Relaxed structures: PbSe

The crystal structure of PbSe was changed from rocksalt to Cmcm, Pm-3m or NiAs type. The composition was held, and the atoms and the lattice relaxed within each structure's symmetry.

PbSe (Fm-3m), relaxed in rVV10 (Quantum ESPRESSO):
{"group": "Fm-3m", "cell": {"a": 6.205}, "sites": [["Pb", "4a", 0, 0, 0], ["Se", "4b", 0, 0, 0.5]]}

PbSe (Cmcm), relaxed in rVV10 (Quantum ESPRESSO):
{"group": "Cmcm", "cell": {"a": 4.307, "b": 12.099, "c": 4.496}, "sites": [["Pb", "4c", 0, 0.3709, 0.75], ["Se", "4c", 0, 0.1338, 0.75]]}

PbSe (Cmcm), relaxed in vdW-DF-cx (SIESTA):
{"group": "Cmcm", "cell": {"a": 4.268, "b": 11.966, "c": 4.487}, "sites": [["Pb", "4c", 0, 0.372, 0.75], ["Se", "4c", 0, 0.1321, 0.75]]}

PbSe (Pm-3m), unstable to distortion according to a learned potential, relaxed in rVV10 (Quantum ESPRESSO):
{"group": "Pm-3m", "cell": {"a": 3.789}, "sites": [["Pb", "1a", 0, 0, 0], ["Se", "1b", 0.5, 0.5, 0.5]]}

PbSe (Pm-3m), unstable to distortion according to a learned potential, relaxed in vdW-DF-cx (SIESTA):
{"group": "Pm-3m", "cell": {"a": 3.754}, "sites": [["Pb", "1a", 0, 0, 0], ["Se", "1b", 0.5, 0.5, 0.5]]}

PbSe (P63/mmc), relaxed in rVV10 (Quantum ESPRESSO):
{"group": "P6_3/mmc", "cell": {"a": 4.284, "c": 7.61}, "sites": [["Pb", "2a", 0, 0, 0], ["Se", "2c", "1/3", "2/3", 0.25]]}

PbSe (P63/mmc), relaxed in vdW-DF-cx (SIESTA):
{"group": "P6_3/mmc", "cell": {"a": 4.256, "c": 7.574}, "sites": [["Pb", "2a", 0, 0, 0], ["Se", "2c", "1/3", "2/3", 0.25]]}
